Relaxed structures: K5F4Cl

One point defect at a time was put into K5F4Cl: F vacancy (site 1 of 2); Cl vacancy; K vacancy (site 2 of 3). The perfect cell has 40 atoms. Its lattice was held, and the atoms relaxed.

K5F4Cl (R-3m), relaxed in r2SCAN:
{"group": "R-3m", "cell": {"a": 3.892, "c": 47.726}, "sites": [["Cl", "3b", 0, 0, 0.5], ["F", "6c", 0, 0, 0.0929], ["F", "6c", 0, 0, 0.3024], ["K", "3a", 0, 0, 0], ["K", "6c", 0, 0, 0.2093], ["K", "6c", 0, 0, 0.3952]]}

K5F4Cl (R-3m), relaxed in PBEsol:
{"group": "R-3m", "cell": {"a": 3.87, "c": 47.796}, "sites": [["Cl", "3b", 0, 0, 0.5], ["F", "6c", 0, 0, 0.0933], ["F", "6c", 0, 0, 0.3023], ["K", "3a", 0, 0, 0], ["K", "6c", 0, 0, 0.2088], ["K", "6c", 0, 0, 0.3955]]}

K5F4Cl (R-3m), relaxed in r2SCAN+rVV10:
{"group": "R-3m", "cell": {"a": 3.865, "c": 47.289}, "sites": [["Cl", "3b", 0, 0, 0.5], ["F", "6c", 0, 0, 0.0927], ["F", "6c", 0, 0, 0.3025], ["K", "3a", 0, 0, 0], ["K", "6c", 0, 0, 0.2095], ["K", "6c", 0, 0, 0.3951]]}

A neutral F vacancy (site 1 of 2) in K5F4Cl (R-3m), 40-atom cell, spin-polarized, relaxed in r2SCAN:
{"group": "R3m", "cell": {"a": 7.784, "c": 47.726}, "sites": [["Cl", "3a", 0, 0, 0.4975], ["Cl", "9b", 0.1676, 0.3351, 0.8328], ["F", "3a", 0, 0, 0.0923], ["F", "3a", 0, 0, 0.3041], ["F", "3a", 0, 0, 0.6982], ["F", "9b", 0.0004, 0.5002, 0.6979], ["F", "9b", 0.0023, 0.5011, 0.3033], ["F", "9b", 0.1667, 0.3335, 0.2405], ["F", "9b", 0.1669, 0.3339, 0.4259], ["K", "3a", 0, 0, 0.0002], ["K", "3a", 0, 0, 0.2093], ["K", "3a", 0, 0, 0.3952], ["K", "3a", 0, 0, 0.6051], ["K", "3a", 0, 0, 0.7905], ["K", "9b", 0.0001, 0.5, 0.3952], ["K", "9b", 0.0027, 0.5014, 0.7897], ["K", "9b", 0.0132, 0.5066, 0.2076], ["K", "9b", 0.1677, 0.3354, 0.3343], ["K", "9b", 0.172, 0.3441, 0.9397]]}

A neutral F vacancy (site 1 of 2) in K5F4Cl (R-3m), 40-atom cell, spin-polarized, relaxed in PBEsol:
{"group": "R3m", "cell": {"a": 7.74, "c": 47.796}, "sites": [["Cl", "3a", 0, 0, 0.5024], ["Cl", "9b", 0.0015, 0.5008, 0.5005], ["F", "3a", 0, 0, 0.3018], ["F", "3a", 0, 0, 0.6962], ["F", "3a", 0, 0, 0.9072], ["F", "9b", 0.0003, 0.5001, 0.0933], ["F", "9b", 0.0007, 0.5003, 0.907], ["F", "9b", 0.1668, 0.3335, 0.6353], ["F", "9b", 0.1675, 0.335, 0.0303], ["K", "3a", 0, 0, 0.209], ["K", "3a", 0, 0, 0.3953], ["K", "3a", 0, 0, 0.6044], ["K", "3a", 0, 0, 0.7911], ["K", "3a", 0, 0, 0.9998], ["K", "9b", 0.0021, 0.501, 0.9991], ["K", "9b", 0.0105, 0.5053, 0.3939], ["K", "9b", 0.1667, 0.3334, 0.9379], ["K", "9b", 0.168, 0.3361, 0.543], ["K", "9b", 0.1732, 0.3464, 0.1262]]}

A neutral F vacancy (site 1 of 2) in K5F4Cl (R-3m), 40-atom cell, spin-polarized, relaxed in r2SCAN+rVV10:
{"group": "R3m", "cell": {"a": 7.73, "c": 47.289}, "sites": [["Cl", "3a", 0, 0, 0.4974], ["Cl", "9b", 0.1676, 0.3352, 0.8327], ["F", "3a", 0, 0, 0.0921], ["F", "3a", 0, 0, 0.3043], ["F", "3a", 0, 0, 0.6982], ["F", "9b", 0.0004, 0.5002, 0.6979], ["F", "9b", 0.0022, 0.5011, 0.3034], ["F", "9b", 0.1667, 0.3334, 0.2407], ["F", "9b", 0.167, 0.334, 0.4257], ["K", "3a", 0, 0, 0.0003], ["K", "3a", 0, 0, 0.2095], ["K", "3a", 0, 0, 0.3951], ["K", "3a", 0, 0, 0.6052], ["K", "3a", 0, 0, 0.7903], ["K", "9b", 0.0001, 0.5, 0.3951], ["K", "9b", 0.0028, 0.5014, 0.7895], ["K", "9b", 0.0131, 0.5066, 0.2078], ["K", "9b", 0.1677, 0.3354, 0.3343], ["K", "9b", 0.1719, 0.3437, 0.9398]]}

A neutral Cl vacancy in K5F4Cl (R-3m), 40-atom cell, spin-polarized, relaxed in r2SCAN:
{"group": "R-3m", "cell": {"a": 7.784, "c": 47.726}, "sites": [["Cl", "9d", 0, 0.5, 0.5], ["F", "6c", 0, 0, 0.0934], ["F", "6c", 0, 0, 0.3024], ["F", "18h", 0.0001, 0.5, 0.6976], ["F", "18h", 0.0003, 0.5002, 0.9071], ["K", "3a", 0, 0, 0], ["K", "6c", 0, 0, 0.2096], ["K", "6c", 0, 0, 0.3952], ["K", "9e", 0, 0.5, 0], ["K", "18h", 0.0006, 0.5003, 0.6047], ["K", "18h", 0.0033, 0.5017, 0.209]]}

A neutral Cl vacancy in K5F4Cl (R-3m), 40-atom cell, spin-polarized, relaxed in PBEsol:
{"group": "R-3m", "cell": {"a": 7.74, "c": 47.796}, "sites": [["Cl", "9d", 0, 0.5, 0.5], ["F", "6c", 0, 0, 0.0936], ["F", "6c", 0, 0, 0.3022], ["F", "18h", 0.0001, 0.5, 0.9066], ["F", "18h", 0.0001, 0.5, 0.6977], ["K", "3a", 0, 0, 0], ["K", "6c", 0, 0, 0.2091], ["K", "6c", 0, 0, 0.3954], ["K", "9e", 0, 0.5, 0], ["K", "18h", 0.0003, 0.5001, 0.6045], ["K", "18h", 0.002, 0.501, 0.2087]]}

A neutral Cl vacancy in K5F4Cl (R-3m), 40-atom cell, spin-polarized, relaxed in r2SCAN+rVV10:
{"group": "R-3m", "cell": {"a": 7.73, "c": 47.289}, "sites": [["Cl", "9d", 0, 0.5, 0.5], ["F", "6c", 0, 0, 0.0933], ["F", "6c", 0, 0, 0.3024], ["F", "18h", 0.0002, 0.5001, 0.9073], ["F", "18h", 0.0002, 0.5001, 0.6976], ["K", "3a", 0, 0, 0], ["K", "6c", 0, 0, 0.2098], ["K", "6c", 0, 0, 0.395], ["K", "9e", 0, 0.5, 0], ["K", "18h", 0.0008, 0.5004, 0.6048], ["K", "18h", 0.0039, 0.5019, 0.2091]]}

A neutral K vacancy (site 2 of 3) in K5F4Cl (R-3m), 40-atom cell, spin-polarized, relaxed in r2SCAN:
{"group": "R3m", "cell": {"a": 7.784, "c": 47.726}, "sites": [["Cl", "3a", 0, 0, 0.5011], ["Cl", "9b", 0.1702, 0.3405, 0.834], ["F", "3a", 0, 0, 0.0938], ["F", "3a", 0, 0, 0.3021], ["F", "3a", 0, 0, 0.6971], ["F", "3a", 0, 0, 0.907], ["F", "9b", 0.0017, 0.5009, 0.3017], ["F", "9b", 0.0057, 0.5028, 0.6962], ["F", "9b", 0.0266, 0.5133, 0.09], ["F", "9b", 0.1668, 0.3337, 0.2405], ["K", "3a", 0, 0, 0.0009], ["K", "3a", 0, 0, 0.2124], ["K", "3a", 0, 0, 0.3917], ["K", "3a", 0, 0, 0.606], ["K", "9b", 0.0006, 0.5003, 0.6064], ["K", "9b", 0.0085, 0.5042, 0.3969], ["K", "9b", 0.1667, 0.3334, 0.5444], ["K", "9b", 0.1676, 0.3352, 0.3343], ["K", "9b", 0.1707, 0.3413, 0.1211]]}

A neutral K vacancy (site 2 of 3) in K5F4Cl (R-3m), 40-atom cell, spin-polarized, relaxed in PBEsol:
{"group": "R3m", "cell": {"a": 7.74, "c": 47.796}, "sites": [["Cl", "3a", 0, 0, 0.4989], ["Cl", "9b", 0.0075, 0.5037, 0.4991], ["F", "3a", 0, 0, 0.0933], ["F", "3a", 0, 0, 0.3028], ["F", "3a", 0, 0, 0.698], ["F", "3a", 0, 0, 0.906], ["F", "9b", 0.0004, 0.5002, 0.0931], ["F", "9b", 0.1675, 0.3351, 0.0317], ["F", "9b", 0.1695, 0.339, 0.637], ["F", "9b", 0.1798, 0.3596, 0.243], ["K", "3a", 0, 0, 0.3941], ["K", "3a", 0, 0, 0.6077], ["K", "3a", 0, 0, 0.788], ["K", "3a", 0, 0, 0.9991], ["K", "9b", 0.0003, 0.5001, 0.7892], ["K", "9b", 0.0017, 0.5008, 0.9991], ["K", "9b", 0.0074, 0.5037, 0.212], ["K", "9b", 0.1669, 0.3338, 0.7271], ["K", "9b", 0.1706, 0.3411, 0.9364]]}

A neutral K vacancy (site 2 of 3) in K5F4Cl (R-3m), 40-atom cell, spin-polarized, relaxed in r2SCAN+rVV10:
{"group": "R3m", "cell": {"a": 7.73, "c": 47.289}, "sites": [["Cl", "3a", 0, 0, 0.5012], ["Cl", "9b", 0.169, 0.338, 0.8339], ["F", "3a", 0, 0, 0.0936], ["F", "3a", 0, 0, 0.3022], ["F", "3a", 0, 0, 0.697], ["F", "3a", 0, 0, 0.9072], ["F", "9b", 0.0017, 0.5009, 0.3018], ["F", "9b", 0.0061, 0.503, 0.6963], ["F", "9b", 0.0259, 0.513, 0.09], ["F", "9b", 0.1667, 0.3335, 0.2407], ["K", "3a", 0, 0, 0.0008], ["K", "3a", 0, 0, 0.2124], ["K", "3a", 0, 0, 0.3915], ["K", "3a", 0, 0, 0.606], ["K", "9b", 0.0005, 0.5003, 0.6065], ["K", "9b", 0.0082, 0.5041, 0.3967], ["K", "9b", 0.1667, 0.3334, 0.5445], ["K", "9b", 0.1676, 0.3352, 0.3342], ["K", "9b", 0.1705, 0.341, 0.1211]]}
